Trigonal MgZr2Pt4Zn from first principles

This crystal was derived from MgHf2Pt4Zn (R-3m) by replacing Hf by Zr.

How was it computed?
Structure relaxed by r2SCAN in our DFT code. Relaxed separately: PBEsol (our DFT code) and the machine-learned potential PET-OMat-S.

Computing times, on virtual CPUs of a shared AMD EPYC server
Method | k-points | One run
r2SCAN (our DFT code) | 9×9×9 | 64 s on 1 CPU
r2SCAN (VASP) | 9×9×9 | not given
PBEsol (our DFT code) | 9×9×9 | 55 s on 1 CPU
MS-PBEl (VASP) | 9×9×9 | not given
r2SCAN+SOC (our DFT code) | 9×9×9 | 2.1 min on 2 CPUs
HSE06 (our DFT code) | 7×7×7 | 35 s on 8 CPUs
PET-OMat-S | n/a | under 1 s on 1 CPU
One run is the wall time to compute the 8-atom cell from scratch, at fixed geometry with those k-points, plus any analysis of its bands, orbitals and charges, which differs between methods.

A machine-learned potential finds that this structure, once disturbed, distorts and gains at least 16 meV per atom. The density of states is a broadened average over interpolated bands, and can be 20% or more from the value at the Fermi level itself.

Where are the atoms?
{"space_group": "R-3m (No. 166, hexagonal axes)", "abc_angstrom": [4.577, 4.577, 22.39], "angles": [90, 90, 120], "sites": [["Mg", "3a", 0, 0, 0], ["Zn", "3b", 0, 0, 0.5], ["Zr", "6c", 0, 0, 0.2481], ["Pt", "6c", 0, 0, 0.124], ["Pt", "6c", 0, 0, 0.3748]]}

What does the calculation predict?
Property | r2SCAN | PBEsol | PET-OMat-S
Formation energy (eV/atom) | −0.968 | −0.880 | −0.909
Volume per atom (Å³) | 16.93 | 16.62 | 17.24
Density of states at E_F (states/eV per atom) | 0.49 | 0.53 | n/a
Highest phonon at Γ (cm⁻¹) | n/a | 286 | 274

It has no band gap in r2SCAN, and the states at the Fermi level are mainly Zr d and Pt d. It has none in HSE06 either.

What is known of its stability?
At 0 K, PBEsol finds it unstable, with imaginary vibration at the zone centre (down to 29i cm⁻¹).